Mg4Au3Sn (R-3m)

Mg4Au3Sn was derived from Mg4Au3In (R-3m) by replacing In by Ga, then replacing Ga by Sn.

r2SCAN: meta-GGA DFT (VASP), gave the structure
SevenNet-l3i5: machine-learned potential, relaxed for itself
MS-PBEl: meta-GGA DFT (VASP), relaxed for itself

Computing times, on virtual CPUs of a shared Intel Xeon server
Method | k-points | One run
r2SCAN (VASP) | 9×9×9 | not given
r2SCAN (GPAW) | 9×9×9 | 12 min on 8 CPUs
r2SCAN+D3(BJ) (VASP) | 9×9×9 | not given
MS-PBEl (VASP) | 9×9×9 | not given
HSE06 (VASP) | 8×8×8 | not given
SevenNet-l3i5 | n/a | under 1 s on 1 CPU
One run is the wall time to compute the 8-atom cell from scratch, at fixed geometry with those k-points, plus any analysis of its bands, orbitals and charges, which differs between methods. HSE06 (VASP) takes its exact exchange from every second k-point along each axis.

MS-PBEl is a meta-GGA “made simple”, meant for molecules on metals. The density of states is a broadened average over interpolated bands, and can be 20% or more from the value at the Fermi level itself.

The crystal is trigonal (R-3m). Its primitive cell in fractional coordinates:
a, b, c = 4.71, 4.71, 8.242 Å; α, β, γ = 106.6°, 90°, 120°
Mg 0.8822 0.7645 0.6467
Mg 0.1178 0.2355 0.3533
Mg 0.6303 0.2607 0.891
Mg 0.3697 0.7393 0.109
Sn 0.5 0 0.5
Au 0 0 0
Au 0.7505 0.5011 0.2516
Au 0.2495 0.4989 0.7484

Property | Method and value
Formation energy (eV/atom) | r2SCAN gives −0.463, SevenNet-l3i5 gives −0.471, MS-PBEl gives −0.523
Volume per atom (Å³) | r2SCAN gives 18.68, SevenNet-l3i5 gives 19.37, MS-PBEl gives 18.77
Bulk modulus (GPa) | SevenNet-l3i5 gives 68
Density of states at E_F (states/eV per atom) | r2SCAN gives 0.28, MS-PBEl gives 0.30

It has no band gap in r2SCAN. It has none in HSE06 either.

At 0 K, SevenNet-l3i5 finds it unstable, with imaginary vibration in a supercell of 64 atoms (down to 43i cm⁻¹).